Crystal record: CaMgW2Se8 (I-4)

CaMgW2Se8 was derived from CaMgW2O8 (I-4; itself made from CaWO4 by substitution) by replacing O by Se.

How was it computed?
PBEsol: plane-wave DFT (VASP), gave the structure
PET-OMAD-S: machine-learned potential, relaxed for itself

Computing times, on virtual CPUs of a shared server
Method | k-points | One run
PBEsol (VASP) | 8×8×8 | 4.5 min on 12 CPUs
PET-OMAD-S | n/a | under 1 s on 1 CPU
One run is the wall time to compute the 12-atom cell from scratch, at fixed geometry with those k-points, plus any analysis of its bands, orbitals and charges, which differs between methods.

The cell's proportions changed by 26% as it relaxed. A machine-learned potential finds that this structure, once disturbed, distorts and gains at least 43 meV per atom. The density of states is a broadened average over interpolated bands, and can be 20% or more from the value at the Fermi level itself.

Where are the atoms?
The crystal is tetragonal (I-4). Its primitive cell in POSCAR format:
CaMgW2Se8
1.0
-3.081 3.081 8.2525
3.081 -3.081 8.2525
3.081 3.081 -8.2525
Se Mg Ca W
8 1 1 2
Direct
0.1811 0.7669 0.1136
0.6532 0.0675 0.8864
0.54 0.4805 0.3732
0.1072 0.1668 0.6268
0.5195 0.8928 0.0595
0.8332 0.46 0.9405
0.2331 0.3468 0.4142
0.9325 0.8189 0.5858
0.25 0.75 0.5
0.5 0.5 0
0.75 0.25 0.5
0 0 0

What is known of its stability?
At 0 K, PET-OMAD-S finds almost no stiffness against one strain.

What does the calculation predict?
Formation energy (eV/atom): PBEsol gives −0.451
Volume per atom (Å³): PBEsol gives 26.11, PET-OMAD-S gives 25.67
Density of states within 0.4 eV of E_F (states/eV per atom): PBEsol gives 0.19

It has no band gap in PBEsol, and the states at the Fermi level are mainly Se p and W d.